Relaxed structures: Ru4RhNi

Hydrostatic pressure was applied to Ru4RhNi. The atoms and the lattice relaxed at each pressure.

Ru4RhNi (P3m1), relaxed in PBEsol (our DFT code):
{"group": "P3m1", "cell": {"a": 2.671, "c": 12.587}, "sites": [["Ni", "1b", "1/3", "2/3", 0.4167], ["Rh", "1b", "1/3", "2/3", 0.0877], ["Ru", "1b", "1/3", "2/3", 0.7457], ["Ru", "1c", "2/3", "1/3", 0.2572], ["Ru", "1c", "2/3", "1/3", 0.5795], ["Ru", "1c", "2/3", "1/3", 0.9132]]}

Ru4RhNi (P3m1), relaxed in BEEF-vdW (VASP):
{"group": "P3m1", "cell": {"a": 2.712, "c": 12.792}, "sites": [["Ni", "1b", "1/3", "2/3", 0.4169], ["Rh", "1b", "1/3", "2/3", 0.0874], ["Ru", "1b", "1/3", "2/3", 0.7458], ["Ru", "1c", "2/3", "1/3", 0.257], ["Ru", "1c", "2/3", "1/3", 0.5802], ["Ru", "1c", "2/3", "1/3", 0.9127]]}

Ru4RhNi (P3m1), relaxed in r2SCAN+rVV10 (our DFT code):
{"group": "P3m1", "cell": {"a": 2.676, "c": 12.589}, "sites": [["Ni", "1b", "1/3", "2/3", 0.4166], ["Rh", "1b", "1/3", "2/3", 0.0879], ["Ru", "1b", "1/3", "2/3", 0.7455], ["Ru", "1c", "2/3", "1/3", 0.2577], ["Ru", "1c", "2/3", "1/3", 0.5791], ["Ru", "1c", "2/3", "1/3", 0.9131]]}

Ru4RhNi (P3m1), relaxed in HSE06 (our DFT code):
{"group": "P3m1", "cell": {"a": 2.668, "c": 12.542}, "sites": [["Ni", "1b", "1/3", "2/3", 0.4158], ["Rh", "1b", "1/3", "2/3", 0.0881], ["Ru", "1b", "1/3", "2/3", 0.7456], ["Ru", "1c", "2/3", "1/3", 0.2573], ["Ru", "1c", "2/3", "1/3", 0.5808], ["Ru", "1c", "2/3", "1/3", 0.9124]]}

Ru4RhNi (P3m1), at 2.5 GPa, relaxed in r2SCAN (our DFT code):
{"group": "P3m1", "cell": {"a": 2.676, "c": 12.592}, "sites": [["Ni", "1b", "1/3", "2/3", 0.4166], ["Rh", "1b", "1/3", "2/3", 0.0879], ["Ru", "1b", "1/3", "2/3", 0.7454], ["Ru", "1c", "2/3", "1/3", 0.2578], ["Ru", "1c", "2/3", "1/3", 0.5791], ["Ru", "1c", "2/3", "1/3", 0.9131]]}

Ru4RhNi (P3m1), at 2.5 GPa, relaxed in PBEsol (our DFT code):
{"group": "P3m1", "cell": {"a": 2.663, "c": 12.554}, "sites": [["Ni", "1b", "1/3", "2/3", 0.4167], ["Rh", "1b", "1/3", "2/3", 0.0877], ["Ru", "1b", "1/3", "2/3", 0.7457], ["Ru", "1c", "2/3", "1/3", 0.2573], ["Ru", "1c", "2/3", "1/3", 0.5793], ["Ru", "1c", "2/3", "1/3", 0.9133]]}

Ru4RhNi (P3m1), at 2.5 GPa, relaxed in BEEF-vdW (VASP):
{"group": "P3m1", "cell": {"a": 2.703, "c": 12.752}, "sites": [["Ni", "1b", "1/3", "2/3", 0.4169], ["Rh", "1b", "1/3", "2/3", 0.0874], ["Ru", "1b", "1/3", "2/3", 0.7458], ["Ru", "1c", "2/3", "1/3", 0.2571], ["Ru", "1c", "2/3", "1/3", 0.5799], ["Ru", "1c", "2/3", "1/3", 0.9129]]}

Ru4RhNi (P3m1), at 2.5 GPa, relaxed in r2SCAN+rVV10 (our DFT code):
{"group": "P3m1", "cell": {"a": 2.669, "c": 12.557}, "sites": [["Ni", "1b", "1/3", "2/3", 0.4166], ["Rh", "1b", "1/3", "2/3", 0.0879], ["Ru", "1b", "1/3", "2/3", 0.7454], ["Ru", "1c", "2/3", "1/3", 0.2578], ["Ru", "1c", "2/3", "1/3", 0.5789], ["Ru", "1c", "2/3", "1/3", 0.9132]]}

Ru4RhNi (P3m1), at 2.5 GPa, relaxed in HSE06 (our DFT code):
{"group": "P3m1", "cell": {"a": 2.661, "c": 12.512}, "sites": [["Ni", "1b", "1/3", "2/3", 0.4158], ["Rh", "1b", "1/3", "2/3", 0.0882], ["Ru", "1b", "1/3", "2/3", 0.7455], ["Ru", "1c", "2/3", "1/3", 0.2574], ["Ru", "1c", "2/3", "1/3", 0.5806], ["Ru", "1c", "2/3", "1/3", 0.9125]]}

Ru4RhNi (P3m1), at 5 GPa, relaxed in r2SCAN (our DFT code):
{"group": "P3m1", "cell": {"a": 2.669, "c": 12.56}, "sites": [["Ni", "1b", "1/3", "2/3", 0.4166], ["Rh", "1b", "1/3", "2/3", 0.088], ["Ru", "1b", "1/3", "2/3", 0.7454], ["Ru", "1c", "2/3", "1/3", 0.2579], ["Ru", "1c", "2/3", "1/3", 0.5789], ["Ru", "1c", "2/3", "1/3", 0.9132]]}

Ru4RhNi (P3m1), at 5 GPa, relaxed in PBEsol (our DFT code):
{"group": "P3m1", "cell": {"a": 2.657, "c": 12.523}, "sites": [["Ni", "1b", "1/3", "2/3", 0.4167], ["Rh", "1b", "1/3", "2/3", 0.0877], ["Ru", "1b", "1/3", "2/3", 0.7456], ["Ru", "1c", "2/3", "1/3", 0.2574], ["Ru", "1c", "2/3", "1/3", 0.5791], ["Ru", "1c", "2/3", "1/3", 0.9134]]}

Ru4RhNi (P3m1), at 5 GPa, relaxed in BEEF-vdW (VASP):
{"group": "P3m1", "cell": {"a": 2.695, "c": 12.715}, "sites": [["Ni", "1b", "1/3", "2/3", 0.4169], ["Rh", "1b", "1/3", "2/3", 0.0875], ["Ru", "1b", "1/3", "2/3", 0.7457], ["Ru", "1c", "2/3", "1/3", 0.2573], ["Ru", "1c", "2/3", "1/3", 0.5797], ["Ru", "1c", "2/3", "1/3", 0.913]]}

Ru4RhNi (P3m1), at 5 GPa, relaxed in r2SCAN+rVV10 (our DFT code):
{"group": "P3m1", "cell": {"a": 2.662, "c": 12.526}, "sites": [["Ni", "1b", "1/3", "2/3", 0.4167], ["Rh", "1b", "1/3", "2/3", 0.088], ["Ru", "1b", "1/3", "2/3", 0.7454], ["Ru", "1c", "2/3", "1/3", 0.2579], ["Ru", "1c", "2/3", "1/3", 0.5788], ["Ru", "1c", "2/3", "1/3", 0.9133]]}

Ru4RhNi (P3m1), at 5 GPa, relaxed in HSE06 (our DFT code):
{"group": "P3m1", "cell": {"a": 2.654, "c": 12.482}, "sites": [["Ni", "1b", "1/3", "2/3", 0.4159], ["Rh", "1b", "1/3", "2/3", 0.0882], ["Ru", "1b", "1/3", "2/3", 0.7455], ["Ru", "1c", "2/3", "1/3", 0.2575], ["Ru", "1c", "2/3", "1/3", 0.5803], ["Ru", "1c", "2/3", "1/3", 0.9126]]}

Ru4RhNi (P3m1), at 7.5 GPa, relaxed in r2SCAN (our DFT code):
{"group": "P3m1", "cell": {"a": 2.662, "c": 12.53}, "sites": [["Ni", "1b", "1/3", "2/3", 0.4167], ["Rh", "1b", "1/3", "2/3", 0.088], ["Ru", "1b", "1/3", "2/3", 0.7454], ["Ru", "1c", "2/3", "1/3", 0.258], ["Ru", "1c", "2/3", "1/3", 0.5787], ["Ru", "1c", "2/3", "1/3", 0.9133]]}

Ru4RhNi (P3m1), at 7.5 GPa, relaxed in PBEsol (our DFT code):
{"group": "P3m1", "cell": {"a": 2.65, "c": 12.493}, "sites": [["Ni", "1b", "1/3", "2/3", 0.4168], ["Rh", "1b", "1/3", "2/3", 0.0878], ["Ru", "1b", "1/3", "2/3", 0.7456], ["Ru", "1c", "2/3", "1/3", 0.2575], ["Ru", "1c", "2/3", "1/3", 0.5789], ["Ru", "1c", "2/3", "1/3", 0.9135]]}

Ru4RhNi (P3m1), at 7.5 GPa, relaxed in BEEF-vdW (VASP):
{"group": "P3m1", "cell": {"a": 2.688, "c": 12.679}, "sites": [["Ni", "1b", "1/3", "2/3", 0.4169], ["Rh", "1b", "1/3", "2/3", 0.0875], ["Ru", "1b", "1/3", "2/3", 0.7456], ["Ru", "1c", "2/3", "1/3", 0.2574], ["Ru", "1c", "2/3", "1/3", 0.5794], ["Ru", "1c", "2/3", "1/3", 0.9131]]}

Ru4RhNi (P3m1), at 7.5 GPa, relaxed in r2SCAN+rVV10 (our DFT code):
{"group": "P3m1", "cell": {"a": 2.656, "c": 12.496}, "sites": [["Ni", "1b", "1/3", "2/3", 0.4167], ["Rh", "1b", "1/3", "2/3", 0.088], ["Ru", "1b", "1/3", "2/3", 0.7453], ["Ru", "1c", "2/3", "1/3", 0.258], ["Ru", "1c", "2/3", "1/3", 0.5786], ["Ru", "1c", "2/3", "1/3", 0.9134]]}

Ru4RhNi (P3m1), at 7.5 GPa, relaxed in HSE06 (our DFT code):
{"group": "P3m1", "cell": {"a": 2.648, "c": 12.453}, "sites": [["Ni", "1b", "1/3", "2/3", 0.416], ["Rh", "1b", "1/3", "2/3", 0.0882], ["Ru", "1b", "1/3", "2/3", 0.7454], ["Ru", "1c", "2/3", "1/3", 0.2576], ["Ru", "1c", "2/3", "1/3", 0.5801], ["Ru", "1c", "2/3", "1/3", 0.9127]]}
